Crystal record: HfTiN2F2 (P-4m2)

HfTiN2F2 was built from HfZrN2F2 (P-4m2; itself made from ZrO2 by substitution) by replacing Zr by Ti.

The geometry is from PBEsol (GPAW, 850 eV cutoff) under symmetry constraints. Single-point runs followed with the hybrid HSE06 (VASP). Values from the machine-learned potential SevenNet-l3i5 and TPSS (VASP) follow a separate relaxation.

Computing times, on virtual CPUs of a shared server
Method | k-points | One run
PBEsol (GPAW) | 7×7×5 | 56 s on 2 CPUs
TPSS (VASP) | 7×7×5 | not given
HSE06 (VASP) | 4×4×3 | not given
SevenNet-l3i5 | n/a | under 1 s on 1 CPU
One run is the wall time to compute the 6-atom cell from scratch, at fixed geometry with those k-points, plus any analysis of its bands, orbitals and charges, which differs between methods.

A machine-learned potential finds that this structure, once disturbed, distorts and gains at least 160 meV per atom.

Property | Method and value
Band gap (eV) | PBEsol gives 2.22, HSE06 gives 3.56, TPSS gives 2.28
Formation energy (eV/atom) | PBEsol gives −2.132, TPSS gives −2.101
Volume per atom (Å³) | PBEsol gives 10.50, SevenNet-l3i5 gives 11.02, TPSS gives 10.71
Highest TO phonon at Γ (cm⁻¹) | PBEsol gives 654, SevenNet-l3i5 gives 595

In PBEsol the gap is indirect; the conduction edge is mainly Ti d.

At 0 K, PBEsol finds a vibration that is very soft or unstable.

The crystal is tetragonal, P-4m2 (No. 115), with a = 3.544 Å, c = 5.018 Å. Its sites are N 2g (0, 1/2, 0.221); F 2g (1/2, 0, 0.270); Ti 1a (0, 0, 0); Hf 1c (1/2, 1/2, 1/2). Hf has 4 F at 2.11 and 4 N at 2.26 Å; Ti has 4 F at 2.23 and 4 N at 2.09 Å.